TiCo2IrSi5 (P3m1)

TiCo2IrSi5 was built from TiCo2NiSi5 (P3m1; itself made from CoSi2 by substitution) by replacing Ni by Ir.

Method
We optimised the atoms and lattice with plane-wave r2SCAN in VASP, keeping the symmetry. We then ran RPA@r2SCAN (VASP) on the result. For comparison we relaxed it with PBEsol (GPAW).

Computing times, on virtual CPUs of a shared Intel Xeon server
Method | k-points | One run
r2SCAN (VASP) | 9×9×3 | not given
r2SCAN (GPAW) | 9×9×3 | 2.3 min on 6 CPUs
PBEsol (GPAW) | 9×9×3 | 2.1 min on 2 CPUs
MS-PBEl (VASP) | 9×9×3 | not given
RPA@r2SCAN (VASP) | n/a | not given
One run is the wall time to compute the 9-atom cell from scratch, at fixed geometry with those k-points, plus any analysis of its bands, orbitals and charges, which differs between methods. The RPA's time for a cell covers about twenty starts of its program, on the primitive cell and several k-meshes, which count as one run.

The properties listed below are for a state with no moment on Co. The RPA's numerical error is about 5 meV per atom in a crystal with a clear gap and 15 in one without, or at times three times that, so it doesn't resolve smaller differences. Its formation energies count from magnetic elements whose own energies can be 0.1 to 0.2 eV per atom off. The density of states is a broadened average over interpolated bands, and can be 20% or more from the value at the Fermi level itself.

Structure
data_TiCo2IrSi5
_symmetry_space_group_name_H-M 'P3m1'
_symmetry_Int_Tables_number 156
_cell_length_a 3.867
_cell_length_b 3.867
_cell_length_c 9.705
_cell_angle_alpha 90
_cell_angle_beta 90
_cell_angle_gamma 120
loop_
_atom_site_label
_atom_site_fract_x
_atom_site_fract_y
_atom_site_fract_z
Si1 0 0 0.2282
Si2 0.6667 0.3333 0.0677
Si3 0.3333 0.6667 0.4325
Si4 0.3333 0.6667 0.9178
Si5 0 0 0.7557
Ti1 0.6667 0.3333 0.5964
Co1 0 0 0.9952
Co2 0.3333 0.6667 0.6826
Ir1 0.6667 0.3333 0.324

Stability
At 0 K, the machine-learned potential PET-OMat-S finds no imaginary vibration in a supercell of 36 atoms.

Properties
Property | r2SCAN | PBEsol | RPA@r2SCAN
Formation energy (eV/atom) | −0.518 | −0.598 | −0.409
Volume per atom (Å³) | 13.96 | 13.94 | n/a
Density of states at E_F (states/eV per atom) | 0.48 | 0.54 | n/a

It has no band gap in r2SCAN.